Relaxed structures: Ti2ZrMoSe8

Biaxial strain was applied to Ti2ZrMoSe8 in the (100) plane. Positive strain is tensile. Indices refer to the conventional cell of the ordered crystal (C2/m). The atoms and the rest of the lattice relaxed, so that the only stress is the imposed one.

Ti2ZrMoSe8 (C2/m), spin-polarized, relaxed in rVV10:
{"group": "C2/m", "cell": {"a": 12.33, "b": 7.21, "c": 6.231, "beta": 90.21}, "sites": [["Mo", "2d", 0, 0.5, 0.5], ["Se", "4i", 0.1281, 0, 0.1544], ["Se", "4i", 0.1282, 0.5, 0.1658], ["Se", "8j", 0.1314, 0.2583, 0.6744], ["Ti", "4g", 0, 0.2571, 0], ["Zr", "2c", 0, 0, 0.5]]}

Ti2ZrMoSe8 (C2/m), -1.5% biaxial strain in the (100) plane, spin-polarized, relaxed in r2SCAN+rVV10:
{"group": "C2/m", "cell": {"a": 12.432, "b": 7.053, "c": 6.107, "beta": 90.2}, "sites": [["Mo", "2d", 0, 0.5, 0.5], ["Se", "4i", 0.1259, 0.5, 0.1648], ["Se", "4i", 0.1263, 0, 0.1547], ["Se", "8j", 0.1291, 0.2578, 0.6751], ["Ti", "4g", 0, 0.2564, 0], ["Zr", "2c", 0, 0, 0.5]]}

Ti2ZrMoSe8 (C2/m), -1.5% biaxial strain in the (100) plane, spin-polarized, relaxed in rVV10:
{"group": "C2/m", "cell": {"a": 12.459, "b": 7.101, "c": 6.138, "beta": 90.16}, "sites": [["Mo", "2d", 0, 0.5, 0.5], ["Se", "4i", 0.1287, 0.5, 0.1659], ["Se", "4i", 0.1288, 0, 0.1541], ["Se", "8j", 0.132, 0.2584, 0.6741], ["Ti", "4g", 0, 0.2571, 0], ["Zr", "2c", 0, 0, 0.5]]}

Ti2ZrMoSe8 (C2/m), +1.5% biaxial strain in the (100) plane, spin-polarized, relaxed in r2SCAN+rVV10:
{"group": "C2/m", "cell": {"a": 12.146, "b": 7.268, "c": 6.293, "beta": 90.27}, "sites": [["Mo", "2d", 0, 0.5, 0.5], ["Se", "4i", 0.1252, 0.5, 0.1646], ["Se", "4i", 0.1253, 0, 0.1549], ["Se", "8j", 0.1282, 0.258, 0.6753], ["Ti", "4g", 0, 0.2564, 0], ["Zr", "2c", 0, 0, 0.5]]}

Ti2ZrMoSe8 (C2/m), +1.5% biaxial strain in the (100) plane, spin-polarized, relaxed in rVV10:
{"group": "C2/m", "cell": {"a": 12.175, "b": 7.318, "c": 6.325, "beta": 90.27}, "sites": [["Mo", "2d", 0, 0.5, 0.5], ["Se", "4i", 0.1277, 0, 0.1548], ["Se", "4i", 0.128, 0.5, 0.1657], ["Se", "8j", 0.1309, 0.2582, 0.6746], ["Ti", "4g", 0, 0.2571, 0], ["Zr", "2c", 0, 0, 0.5]]}

Ti2ZrMoSe8 (C2/m), +3% biaxial strain in the (100) plane, spin-polarized, relaxed in r2SCAN+rVV10:
{"group": "C2/m", "cell": {"a": 11.971, "b": 7.376, "c": 6.386, "beta": 90.27}, "sites": [["Mo", "2d", 0, 0.5, 0.5], ["Se", "4i", 0.125, 0, 0.1549], ["Se", "4i", 0.125, 0.5, 0.1644], ["Se", "8j", 0.1279, 0.258, 0.6753], ["Ti", "4g", 0, 0.2565, 0], ["Zr", "2c", 0, 0, 0.5]]}

Ti2ZrMoSe8 (C2/m), +3% biaxial strain in the (100) plane, spin-polarized, relaxed in rVV10:
{"group": "C2/m", "cell": {"a": 12.027, "b": 7.426, "c": 6.418, "beta": 90.27}, "sites": [["Mo", "2d", 0, 0.5, 0.5], ["Se", "4i", 0.1271, 0, 0.1548], ["Se", "4i", 0.1276, 0.5, 0.1655], ["Se", "8j", 0.1304, 0.2582, 0.6746], ["Ti", "4g", 0, 0.2571, 0], ["Zr", "2c", 0, 0, 0.5]]}

Ti2ZrMoSe8 (C2/m), +3% biaxial strain in the (100) plane, other dimensions held, spin-polarized, relaxed in r2SCAN+rVV10:
{"group": "C2/m", "cell": {"a": 12.311, "b": 7.376, "c": 6.386, "beta": 90.28}, "sites": [["Mo", "2d", 0, 0.5, 0.5], ["Se", "4i", 0.122, 0.5, 0.1643], ["Se", "4i", 0.1222, 0, 0.1551], ["Se", "8j", 0.1248, 0.2581, 0.6752], ["Ti", "4g", 0, 0.2562, 0], ["Zr", "2c", 0, 0, 0.5]]}

Ti2ZrMoSe8 (C2/m), +3% biaxial strain in the (100) plane, other dimensions held, spin-polarized, relaxed in rVV10:
{"group": "C2/m", "cell": {"a": 12.33, "b": 7.426, "c": 6.418, "beta": 90.21}, "sites": [["Mo", "2d", 0, 0.5, 0.5], ["Se", "4i", 0.1247, 0, 0.1549], ["Se", "4i", 0.1249, 0.5, 0.1652], ["Se", "8j", 0.1277, 0.2583, 0.6744], ["Ti", "4g", 0, 0.2569, 0], ["Zr", "2c", 0, 0, 0.5]]}
